Relaxed structures: SrCoCO2

In SrCoCO2, every Sr atom was replaced by Ca or Ba. Each began in the structure of SrCoCO2, and the atoms and the lattice relaxed within its symmetry.

SrCoCO2 (P4/mmm), spin-polarized, unstable to distortion according to a learned potential, relaxed in PBE (VASP):
{"group": "P4/mmm", "cell": {"a": 4.098, "c": 3.545}, "sites": [["C", "1b", 0, 0, 0.5], ["Co", "1a", 0, 0, 0], ["O", "2f", 0, 0.5, 0], ["Sr", "1d", 0.5, 0.5, 0.5]]}

BaCoCO2 (P4/mmm), held on the lattice of SrCoCO2, spin-polarized, relaxed in PBE (VASP):
{"group": "P4/mmm", "cell": {"a": 4.098, "c": 3.545}, "sites": [["Ba", "1d", 0.5, 0.5, 0.5], ["C", "1b", 0, 0, 0.5], ["Co", "1a", 0, 0, 0], ["O", "2f", 0, 0.5, 0]]}
